Relaxed structures: Hg3PO4Cl

In Hg3PO4Cl, every Cl atom was replaced by Br or I. Each began in the structure of Hg3PO4Cl, and the atoms and the lattice relaxed within its symmetry.

Hg3PO4Cl (P213), relaxed in PBEsol (VASP):
{"group": "P2_13", "cell": {"a": 8.341}, "sites": [["Cl", "4a", 0.2301, 0.2301, 0.2301], ["Hg", "12b", 0.0487, 0.6031, 0.1492], ["O", "4a", 0.1287, 0.3713, 0.6287], ["O", "12b", 0.0848, 0.0942, 0.8753], ["P", "4a", 0.0225, 0.4775, 0.5225]]}

Hg3PO4Br (P213), held on the lattice of Hg3PO4Cl, relaxed in PBEsol (VASP):
{"group": "P2_13", "cell": {"a": 8.341}, "sites": [["Br", "4a", 0.2423, 0.2423, 0.2423], ["Hg", "12b", 0.0489, 0.6062, 0.1464], ["O", "4a", 0.1253, 0.3747, 0.6253], ["O", "12b", 0.0903, 0.0959, 0.8791], ["P", "4a", 0.0193, 0.4807, 0.5193]]}
